Relaxed structures: Zr2Ni2Ag

In Zr2Ni2Ag, one Ni atom in 12 was replaced by Al, Co or Cu. All runs used one cell of 30 atoms, in which the atoms and the lattice relaxed.

Zr2Ni2Ag (P4/mbm), relaxed in PBEsol:
{"group": "P4/mbm", "cell": {"a": 7.01, "c": 3.271}, "sites": [["Ag", "2b", 0, 0, 0.5], ["Ni", "4h", 0.1247, 0.3753, 0.5], ["Zr", "4g", 0.1718, 0.6718, 0]]}

Al substituting for Ni in Zr2Ni2Ag (P4/mbm), 1 in 12, relaxed in r2SCAN:
{"group": "Amm2", "cell": {"a": 9.907, "b": 10.018, "c": 10.098}, "sites": [["Ag", "4d", 0, 0.2471, 0.7523], ["Ag", "8f", 0.3353, 0.2492, 0.7518], ["Al", "2a", 0, 0, 0.8721], ["Ni", "2a", 0, 0, 0.1183], ["Ni", "4c", 0.3143, 0, 0.8755], ["Ni", "4c", 0.3274, 0, 0.1255], ["Ni", "4d", 0, 0.1248, 0.4975], ["Ni", "8f", 0.3478, 0.1251, 0.4993], ["Zr", "2b", 0.5, 0, 0.3222], ["Zr", "2b", 0.5, 0, 0.681], ["Zr", "4c", 0.167, 0, 0.3289], ["Zr", "4c", 0.1757, 0, 0.6549], ["Zr", "4e", 0.5, 0.1634, 0.9995], ["Zr", "8f", 0.1734, 0.1796, 0.0084]]}

Al substituting for Ni in Zr2Ni2Ag (P4/mbm), 1 in 12, relaxed in PBEsol:
{"group": "Amm2", "cell": {"a": 9.873, "b": 9.917, "c": 9.99}, "sites": [["Ag", "4d", 0, 0.2477, 0.752], ["Ag", "8f", 0.3352, 0.2493, 0.7517], ["Al", "2a", 0, 0, 0.872], ["Ni", "2a", 0, 0, 0.119], ["Ni", "4c", 0.3152, 0, 0.8756], ["Ni", "4c", 0.3275, 0, 0.1253], ["Ni", "4d", 0, 0.1246, 0.4977], ["Ni", "8f", 0.348, 0.1249, 0.4992], ["Zr", "2b", 0.5, 0, 0.3211], ["Zr", "2b", 0.5, 0, 0.6824], ["Zr", "4c", 0.1671, 0, 0.3284], ["Zr", "4c", 0.176, 0, 0.6557], ["Zr", "4e", 0.5, 0.1641, 0.9995], ["Zr", "8f", 0.1731, 0.1806, 0.0084]]}

Co substituting for Ni in Zr2Ni2Ag (P4/mbm), 1 in 12, relaxed in r2SCAN:
{"group": "Amm2", "cell": {"a": 9.767, "b": 10.056, "c": 10.047}, "sites": [["Ag", "4d", 0, 0.2487, 0.249], ["Ag", "8f", 0.3333, 0.2498, 0.2497], ["Co", "2a", 0, 0, 0.8749], ["Ni", "2a", 0, 0, 0.1284], ["Ni", "4c", 0.3344, 0, 0.1254], ["Ni", "4c", 0.3347, 0, 0.8748], ["Ni", "4d", 0, 0.1252, 0.4999], ["Ni", "8f", 0.3313, 0.1254, 0.5005], ["Zr", "2b", 0.5, 0, 0.3311], ["Zr", "2b", 0.5, 0, 0.6694], ["Zr", "4c", 0.1643, 0, 0.6736], ["Zr", "4c", 0.1668, 0, 0.3302], ["Zr", "4e", 0.5, 0.171, 0.9999], ["Zr", "8f", 0.1651, 0.1681, 0.9975]]}

Co substituting for Ni in Zr2Ni2Ag (P4/mbm), 1 in 12, relaxed in PBEsol:
{"group": "Amm2", "cell": {"a": 9.772, "b": 9.931, "c": 9.923}, "sites": [["Ag", "4d", 0, 0.2487, 0.249], ["Ag", "8f", 0.3333, 0.2499, 0.2497], ["Co", "2a", 0, 0, 0.8757], ["Ni", "2a", 0, 0, 0.1276], ["Ni", "4c", 0.3348, 0, 0.125], ["Ni", "4c", 0.3357, 0, 0.8753], ["Ni", "4d", 0, 0.1248, 0.4998], ["Ni", "8f", 0.3306, 0.1248, 0.5005], ["Zr", "2b", 0.5, 0, 0.33], ["Zr", "2b", 0.5, 0, 0.6702], ["Zr", "4c", 0.1641, 0, 0.6753], ["Zr", "4c", 0.1667, 0, 0.3285], ["Zr", "4e", 0.5, 0.173, 0.0001], ["Zr", "8f", 0.1653, 0.1694, 0.9975]]}

Cu substituting for Ni in Zr2Ni2Ag (P4/mbm), 1 in 12, relaxed in r2SCAN:
{"group": "Amm2", "cell": {"a": 9.855, "b": 10.023, "c": 10.047}, "sites": [["Ag", "4d", 0, 0.2489, 0.7507], ["Ag", "8f", 0.3339, 0.2497, 0.7506], ["Cu", "2a", 0, 0, 0.8742], ["Ni", "2a", 0, 0, 0.1222], ["Ni", "4c", 0.3307, 0, 0.8751], ["Ni", "4c", 0.3318, 0, 0.1252], ["Ni", "4d", 0, 0.1251, 0.4996], ["Ni", "8f", 0.3371, 0.125, 0.4995], ["Zr", "2b", 0.5, 0, 0.3274], ["Zr", "2b", 0.5, 0, 0.6728], ["Zr", "4c", 0.1665, 0, 0.3288], ["Zr", "4c", 0.1705, 0, 0.6653], ["Zr", "4e", 0.5, 0.1691, 0.0004], ["Zr", "8f", 0.1691, 0.1736, 0.0032]]}

Cu substituting for Ni in Zr2Ni2Ag (P4/mbm), 1 in 12, relaxed in PBEsol:
{"group": "Amm2", "cell": {"a": 9.834, "b": 9.912, "c": 9.932}, "sites": [["Ag", "4d", 0, 0.2489, 0.7507], ["Ag", "8f", 0.3337, 0.2497, 0.7506], ["Cu", "2a", 0, 0, 0.8744], ["Ni", "2a", 0, 0, 0.1223], ["Ni", "4c", 0.3299, 0, 0.8753], ["Ni", "4c", 0.3316, 0, 0.1249], ["Ni", "4d", 0, 0.1248, 0.4997], ["Ni", "8f", 0.3374, 0.1248, 0.4994], ["Zr", "2b", 0.5, 0, 0.3262], ["Zr", "2b", 0.5, 0, 0.6741], ["Zr", "4c", 0.1665, 0, 0.328], ["Zr", "4c", 0.1704, 0, 0.6662], ["Zr", "4e", 0.5, 0.1698, 0.0002], ["Zr", "8f", 0.1689, 0.1746, 0.0032]]}
